Relaxed structures: TaNbN2

In TaNbN2, every N atom was replaced by C or P. Each began in the structure of TaNbN2, and the atoms and the lattice relaxed within its symmetry.

TaNbC2 (Pmma), relaxed in PBE (VASP):
{"group": "Pmma", "cell": {"a": 4.436, "b": 3.709, "c": 6.421}, "sites": [["C", "2e", 0.25, 0, 0.3348], ["C", "2f", 0.25, 0.5, 0.8317], ["Nb", "2f", 0.25, 0.5, 0.1663], ["Ta", "2e", 0.25, 0, 0.6671]]}

TaNbC2 (Pmc21), held on the lattice of TaNbN2, relaxed in PBE (VASP):
{"group": "Pmc2_1", "cell": {"a": 3.203, "b": 5.727, "c": 5.679}, "sites": [["C", "2a", 0, 0.3365, 0.6285], ["C", "2b", 0.5, 0.1616, 0.1248], ["Nb", "2b", 0.5, 0.1666, 0.4866], ["Ta", "2a", 0, 0.3353, 0.99]]}
